Crystal record: BaGeBr4 (C2)

BaGeBr4 was built from SrGeBr4 (C2) by replacing Sr by Ba.

Structure relaxed by rVV10 in our DFT code. Also run on that structure: the hybrid HSE06 (VASP) and the hybrid DD-r2SCANH+SOC (our DFT code). Relaxed separately: r2SCAN+rVV10 (our DFT code).

Computing times, on virtual CPUs of a shared AMD EPYC server
Method | k-points | One run
rVV10 (our DFT code) | 6×6×4 | 47 s on 1 CPU
r2SCAN+rVV10 (our DFT code) | 6×6×4 | 42 s on 1 CPU
TASK (GPAW) | 6×6×4 | not given
HSE06 (VASP) | 3×3×2 | not given
DD-r2SCANH+SOC (our DFT code) | 3×3×2 | 3.4 min on 2 CPUs
One run is the wall time to compute the 6-atom cell from scratch, at fixed geometry with those k-points, plus any analysis of its bands, orbitals and charges, which differs between methods. One run of DD-r2SCANH+SOC (our DFT code) leaves out the run for its permittivity.

The cell's proportions changed by 33% as it relaxed. A machine-learned potential finds that this structure, once disturbed, distorts and gains at least 22 meV per atom. The formation energy's elemental references include the Br2 molecule. DD-r2SCANH is a dielectric-dependent global hybrid on r2SCAN, whose share of exact exchange is 1/ε∞. By the cell's electronic permittivity in r2SCAN, 1/ε∞ is 26.4%. The geometry comes from the rVV10 functional, which tends to make lattice constants too large, by up to about 3%.

The crystal is monoclinic, C2 (No. 5), with a = 10.873 Å, b = 5.052 Å, c = 8.011 Å, β = 106.0°. Its sites are Ge 2b (0, 0.437, 1/2); Br 4c (0.3595, 0.996, 0.136), 4c (0.1358, 0.071, 0.415); Ba 2a (0, 0.999, 0). Ba has 8 Br at 3.26 to 3.76 Å; Ge has 4 Br at 2.57 to 2.91 Å.

Property | Method and value
Band gap (eV) | rVV10 gives 2.85, HSE06 gives 3.89, DD-r2SCANH+SOC gives 4.79, r2SCAN+rVV10 gives 3.49
Formation energy (eV/atom) | rVV10 gives −1.653, r2SCAN+rVV10 gives −1.702
Volume per atom (Å³) | rVV10 gives 35.24, r2SCAN+rVV10 gives 34.65
Bulk modulus (GPa) | rVV10 gives 20, r2SCAN+rVV10 gives 20
Harmonic-mean electron mass (m_e) | r2SCAN+rVV10 gives 1.458
Harmonic-mean hole mass (m_e) | rVV10 gives 1.13, r2SCAN+rVV10 gives 1.35

In rVV10 the gap is indirect; the valence edge is mainly Br p; the conduction edge is mainly Ge p.

At 0 K, rVV10 finds no imaginary vibration at the zone centre.